Relaxed structures: Cd3ZnS3Se

In Cd3ZnS3Se, a fraction x of the Cd atoms was replaced by Hg. Every composition used one cell of 8 atoms with 3 of these sites, and the atoms and the lattice relaxed.

Cd3ZnS3Se (Pm), relaxed in HSE06 (our DFT code):
{"group": "Pm", "cell": {"a": 6.721, "b": 4.106, "c": 7.196, "beta": 90.4}, "sites": [["Cd", "1a", 0.4971, 0, 0.6555], ["Cd", "1a", 0.9928, 0, 0.3265], ["Cd", "1b", 0.0142, 0.5, 0.839], ["S", "1a", 0.1191, 0, 0.6598], ["S", "1a", 0.6111, 0, 0.3173], ["S", "1b", 0.1429, 0.5, 0.1715], ["Se", "1b", 0.6208, 0.5, 0.8539], ["Zn", "1b", 0.494, 0.5, 0.1764]]}

Cd3ZnS3Se (Pm), relaxed in PBEsol (our DFT code):
{"group": "Pm", "cell": {"a": 6.655, "b": 4.054, "c": 7.117, "beta": 90.43}, "sites": [["Cd", "1a", 0.4973, 0, 0.6548], ["Cd", "1a", 0.9912, 0, 0.3258], ["Cd", "1b", 0.0147, 0.5, 0.8396], ["S", "1a", 0.1193, 0, 0.6589], ["S", "1a", 0.6104, 0, 0.3163], ["S", "1b", 0.1441, 0.5, 0.172], ["Se", "1b", 0.6212, 0.5, 0.8554], ["Zn", "1b", 0.4939, 0.5, 0.1773]]}

Cd3ZnS3Se (Pm), relaxed in r2SCAN (our DFT code):
{"group": "Pm", "cell": {"a": 6.707, "b": 4.087, "c": 7.184, "beta": 90.48}, "sites": [["Cd", "1a", 0.4974, 0, 0.6551], ["Cd", "1a", 0.9916, 0, 0.3256], ["Cd", "1b", 0.0145, 0.5, 0.8397], ["S", "1a", 0.1188, 0, 0.6589], ["S", "1a", 0.6101, 0, 0.3163], ["S", "1b", 0.145, 0.5, 0.1718], ["Se", "1b", 0.6207, 0.5, 0.856], ["Zn", "1b", 0.494, 0.5, 0.1767]]}

Cd3ZnS3Se (Pm), relaxed in LDA (GPAW):
{"group": "Pm", "cell": {"a": 6.577, "b": 3.999, "c": 7.021, "beta": 90.42}, "sites": [["Cd", "1a", 0.4972, 0, 0.6545], ["Cd", "1a", 0.9906, 0, 0.3257], ["Cd", "1b", 0.0142, 0.5, 0.8399], ["S", "1a", 0.1195, 0, 0.6589], ["S", "1a", 0.6105, 0, 0.3159], ["S", "1b", 0.1447, 0.5, 0.1722], ["Se", "1b", 0.6213, 0.5, 0.8556], ["Zn", "1b", 0.494, 0.5, 0.1774]]}

Cd3ZnS3Se (Pm), relaxed in CAM-B3LYP+SOC (our DFT code):
{"group": "Pm", "cell": {"a": 6.742, "b": 4.108, "c": 7.196, "beta": 90.33}, "sites": [["Cd", "1a", 0.4966, 0, 0.656], ["Cd", "1a", 0.9933, 0, 0.3269], ["Cd", "1b", 0.0126, 0.5, 0.839], ["S", "1a", 0.1196, 0, 0.6604], ["S", "1a", 0.6119, 0, 0.3177], ["S", "1b", 0.1433, 0.5, 0.1711], ["Se", "1b", 0.6207, 0.5, 0.8531], ["Zn", "1b", 0.4941, 0.5, 0.1757]]}

Cd2HgZnS3Se (Pm), relaxed in HSE06 (our DFT code):
{"group": "Pm", "cell": {"a": 6.738, "b": 4.113, "c": 7.198, "beta": 90.34}, "sites": [["Cd", "1a", 0.4976, 0, 0.6548], ["Cd", "1a", 0.9921, 0, 0.326], ["Hg", "1b", 0.0125, 0.5, 0.8405], ["S", "1a", 0.1206, 0, 0.6586], ["S", "1a", 0.6117, 0, 0.3167], ["S", "1b", 0.144, 0.5, 0.1736], ["Se", "1b", 0.6188, 0.5, 0.8534], ["Zn", "1b", 0.4946, 0.5, 0.1765]]}

Cd2HgZnS3Se (Pm), relaxed in PBEsol (our DFT code):
{"group": "Pm", "cell": {"a": 6.673, "b": 4.064, "c": 7.126, "beta": 90.35}, "sites": [["Cd", "1a", 0.4979, 0, 0.6538], ["Cd", "1a", 0.9905, 0, 0.3253], ["Hg", "1b", 0.0136, 0.5, 0.8413], ["S", "1a", 0.1209, 0, 0.6572], ["S", "1a", 0.611, 0, 0.3154], ["S", "1b", 0.1453, 0.5, 0.1748], ["Se", "1b", 0.6184, 0.5, 0.8548], ["Zn", "1b", 0.4945, 0.5, 0.1774]]}

Cd2HgZnS3Se (Pm), relaxed in r2SCAN (our DFT code):
{"group": "Pm", "cell": {"a": 6.728, "b": 4.095, "c": 7.193, "beta": 90.39}, "sites": [["Cd", "1a", 0.4979, 0, 0.6542], ["Cd", "1a", 0.9907, 0, 0.3248], ["Hg", "1b", 0.0128, 0.5, 0.8416], ["S", "1a", 0.1206, 0, 0.6568], ["S", "1a", 0.6108, 0, 0.3156], ["S", "1b", 0.1465, 0.5, 0.1746], ["Se", "1b", 0.6179, 0.5, 0.8555], ["Zn", "1b", 0.4947, 0.5, 0.1769]]}

Cd2HgZnS3Se (Pm), relaxed in LDA (GPAW):
{"group": "Pm", "cell": {"a": 6.597, "b": 4.012, "c": 7.041, "beta": 90.33}, "sites": [["Cd", "1a", 0.4982, 0, 0.6529], ["Cd", "1a", 0.99, 0, 0.3253], ["Hg", "1b", 0.0128, 0.5, 0.8421], ["S", "1a", 0.1218, 0, 0.6561], ["S", "1a", 0.6114, 0, 0.3147], ["S", "1b", 0.1461, 0.5, 0.1762], ["Se", "1b", 0.617, 0.5, 0.8549], ["Zn", "1b", 0.4946, 0.5, 0.1778]]}

Cd2HgZnS3Se (Pm), relaxed in CAM-B3LYP+SOC (our DFT code):
{"group": "Pm", "cell": {"a": 6.756, "b": 4.114, "c": 7.197, "beta": 90.28}, "sites": [["Cd", "1a", 0.4971, 0, 0.6554], ["Cd", "1a", 0.9929, 0, 0.3264], ["Hg", "1b", 0.0105, 0.5, 0.8402], ["S", "1a", 0.1209, 0, 0.6595], ["S", "1a", 0.6126, 0, 0.3171], ["S", "1b", 0.1443, 0.5, 0.1728], ["Se", "1b", 0.619, 0.5, 0.8527], ["Zn", "1b", 0.4947, 0.5, 0.1758]]}

CdHg2ZnS3Se (Pm), relaxed in HSE06 (our DFT code):
{"group": "Pm", "cell": {"a": 6.755, "b": 4.116, "c": 7.2, "beta": 90.4}, "sites": [["Cd", "1b", 0.0157, 0.5, 0.8381], ["Hg", "1a", 0.4984, 0, 0.656], ["Hg", "1a", 0.9887, 0, 0.3256], ["S", "1a", 0.119, 0, 0.6603], ["S", "1a", 0.6093, 0, 0.3162], ["S", "1b", 0.1444, 0.5, 0.1705], ["Se", "1b", 0.6236, 0.5, 0.8561], ["Zn", "1b", 0.493, 0.5, 0.1771]]}

CdHg2ZnS3Se (Pm), relaxed in PBEsol (our DFT code):
{"group": "Pm", "cell": {"a": 6.698, "b": 4.067, "c": 7.132, "beta": 90.48}, "sites": [["Cd", "1b", 0.0168, 0.5, 0.8388], ["Hg", "1a", 0.4978, 0, 0.6557], ["Hg", "1a", 0.9864, 0, 0.324], ["S", "1a", 0.1184, 0, 0.6594], ["S", "1a", 0.6077, 0, 0.3153], ["S", "1b", 0.1464, 0.5, 0.1704], ["Se", "1b", 0.6251, 0.5, 0.8587], ["Zn", "1b", 0.4933, 0.5, 0.1778]]}

CdHg2ZnS3Se (Pm), relaxed in r2SCAN (our DFT code):
{"group": "Pm", "cell": {"a": 6.754, "b": 4.096, "c": 7.198, "beta": 90.53}, "sites": [["Cd", "1b", 0.0168, 0.5, 0.8389], ["Hg", "1a", 0.4982, 0, 0.6559], ["Hg", "1a", 0.9857, 0, 0.3239], ["S", "1a", 0.1182, 0, 0.6593], ["S", "1a", 0.6071, 0, 0.3151], ["S", "1b", 0.1476, 0.5, 0.1702], ["Se", "1b", 0.6251, 0.5, 0.8595], ["Zn", "1b", 0.4932, 0.5, 0.1772]]}

Hg3ZnS3Se (Pm), relaxed in HSE06 (our DFT code):
{"group": "Pm", "cell": {"a": 6.768, "b": 4.121, "c": 7.212, "beta": 90.34}, "sites": [["Hg", "1a", 0.4992, 0, 0.6548], ["Hg", "1a", 0.988, 0, 0.3262], ["Hg", "1b", 0.015, 0.5, 0.8401], ["S", "1a", 0.1202, 0, 0.6595], ["S", "1a", 0.6096, 0, 0.3152], ["S", "1b", 0.1448, 0.5, 0.1727], ["Se", "1b", 0.6218, 0.5, 0.8551], ["Zn", "1b", 0.4934, 0.5, 0.1765]]}

Hg3ZnS3Se (Pm), relaxed in PBEsol (our DFT code):
{"group": "Pm", "cell": {"a": 6.716, "b": 4.07, "c": 7.159, "beta": 90.4}, "sites": [["Hg", "1a", 0.4984, 0, 0.6538], ["Hg", "1a", 0.9857, 0, 0.3248], ["Hg", "1b", 0.0167, 0.5, 0.8414], ["S", "1a", 0.1198, 0, 0.658], ["S", "1a", 0.6081, 0, 0.3141], ["S", "1b", 0.147, 0.5, 0.1733], ["Se", "1b", 0.6227, 0.5, 0.8575], ["Zn", "1b", 0.4936, 0.5, 0.1771]]}

Hg3ZnS3Se (Pm), relaxed in r2SCAN (our DFT code):
{"group": "Pm", "cell": {"a": 6.768, "b": 4.102, "c": 7.217, "beta": 90.42}, "sites": [["Hg", "1a", 0.4993, 0, 0.6546], ["Hg", "1a", 0.9844, 0, 0.3244], ["Hg", "1b", 0.0171, 0.5, 0.8414], ["S", "1a", 0.1197, 0, 0.6575], ["S", "1a", 0.6072, 0, 0.3137], ["S", "1b", 0.1481, 0.5, 0.1735], ["Se", "1b", 0.6226, 0.5, 0.8583], ["Zn", "1b", 0.4935, 0.5, 0.1764]]}

Hg3ZnS3Se (Pm), relaxed in CAM-B3LYP+SOC (our DFT code):
{"group": "Pm", "cell": {"a": 6.779, "b": 4.12, "c": 7.207, "beta": 90.3}, "sites": [["Hg", "1a", 0.4984, 0, 0.6552], ["Hg", "1a", 0.9892, 0, 0.3268], ["Hg", "1b", 0.0125, 0.5, 0.8397], ["S", "1a", 0.1206, 0, 0.6603], ["S", "1a", 0.6111, 0, 0.3159], ["S", "1b", 0.145, 0.5, 0.1721], ["Se", "1b", 0.6214, 0.5, 0.854], ["Zn", "1b", 0.4937, 0.5, 0.176]]}
